Relaxed structures: LiCaAlF6

Biaxial strain was applied to LiCaAlF6 in the (0001) plane. Positive strain is tensile. The atoms and the rest of the lattice relaxed, so that the only stress is the imposed one.

LiCaAlF6 (P-31c), relaxed in PBEsol (VASP):
{"group": "P-31c", "cell": {"a": 5.003, "c": 9.634}, "sites": [["Al", "2d", "1/3", "2/3", 0.75], ["Ca", "2b", 0, 0, 0], ["F", "12i", 0.0284, 0.3745, 0.6428], ["Li", "2c", "1/3", "2/3", 0.25]]}

LiCaAlF6 (P-31c), -1.5% biaxial strain in the (0001) plane, relaxed in PBEsol (VASP):
{"group": "P-31c", "cell": {"a": 4.928, "c": 9.778}, "sites": [["Al", "2d", "1/3", "2/3", 0.75], ["Ca", "2b", 0, 0, 0], ["F", "12i", 0.0256, 0.3727, 0.6435], ["Li", "2c", "1/3", "2/3", 0.25]]}

LiCaAlF6 (P-31c), -0.75% biaxial strain in the (0001) plane, relaxed in PBEsol (VASP):
{"group": "P-31c", "cell": {"a": 4.966, "c": 9.705}, "sites": [["Al", "2d", "1/3", "2/3", 0.75], ["Ca", "2b", 0, 0, 0], ["F", "12i", 0.027, 0.3736, 0.6431], ["Li", "2c", "1/3", "2/3", 0.25]]}

LiCaAlF6 (P-31c), +0.75% biaxial strain in the (0001) plane, relaxed in PBEsol (VASP):
{"group": "P-31c", "cell": {"a": 5.041, "c": 9.563}, "sites": [["Al", "2d", "1/3", "2/3", 0.75], ["Ca", "2b", 0, 0, 0], ["F", "12i", 0.0299, 0.3754, 0.6425], ["Li", "2c", "1/3", "2/3", 0.25]]}

LiCaAlF6 (P-31c), +1.5% biaxial strain in the (0001) plane, relaxed in PBEsol (VASP):
{"group": "P-31c", "cell": {"a": 5.079, "c": 9.492}, "sites": [["Al", "2d", "1/3", "2/3", 0.75], ["Ca", "2b", 0, 0, 0], ["F", "12i", 0.0313, 0.3762, 0.6421], ["Li", "2c", "1/3", "2/3", 0.25]]}

LiCaAlF6 (P-31c), +1.5% biaxial strain in the (0001) plane, other dimensions held, relaxed in PBEsol (VASP):
{"group": "P-31c", "cell": {"a": 5.079, "c": 9.634}, "sites": [["Al", "2d", "1/3", "2/3", 0.75], ["Ca", "2b", 0, 0, 0], ["F", "12i", 0.032, 0.3756, 0.643], ["Li", "2c", "1/3", "2/3", 0.25]]}
